CuFeP2O7 (C2)

This crystal was derived from CuFeV2O7 (C2; itself made from Mn2V2O7 by substitution) by replacing V by P.

How was it computed?
PBEsol: plane-wave DFT (VASP), gave the structure
MACE-MPA-0: machine-learned potential, relaxed for itself

Computing times, on virtual CPUs of a shared server
Method | k-points | One run
PBEsol (VASP) | 7×7×7 | 2.4 min on 8 CPUs
MACE-MPA-0 | n/a | under 1 s on 1 CPU
One run is the wall time to compute the 11-atom cell from scratch, at fixed geometry with those k-points, plus any analysis of its bands, orbitals and charges, which differs between methods.

PBEsol often misses the gap of magnetic compounds like this one. The formation energy's elemental references include orthorhombic P. The spins were started parallel, and another order may lie lower.

What does the calculation predict?
Property | PBEsol | MACE-MPA-0
Formation energy (eV/atom) | −1.784 | n/a
Spin moment per atom (μB) | 0.45 | n/a
Volume per atom (Å³) | 10.81 | 11.49
Bulk modulus (GPa) | n/a | 89

It has no band gap in PBEsol.

What is known of its stability?
At 0 K, MACE-MPA-0 finds no imaginary vibration at the zone centre.

Where are the atoms?
data_CuFeP2O7
_symmetry_space_group_name_H-M 'C2'
_symmetry_Int_Tables_number 5
_cell_length_a 6.579
_cell_length_b 8.209
_cell_length_c 4.544
_cell_angle_alpha 90
_cell_angle_beta 104.34
_cell_angle_gamma 90
loop_
_atom_site_label
_atom_site_fract_x
_atom_site_fract_y
_atom_site_fract_z
O1 0 0.5655 0.5
O2 0.2431 0.6449 0.2
O3 0.174 0.3412 0.2512
O4 0.1246 0.9907 0.2888
P1 0.2925 0.0048 0.591
Fe1 0 0.1746 0
Cu1 0 0.7968 0

Fe has 6 O at 1.96 to 2.12 Å; Cu has 4 O at 2.05 to 2.10 Å; P has 4 O at 1.51 to 1.60 Å.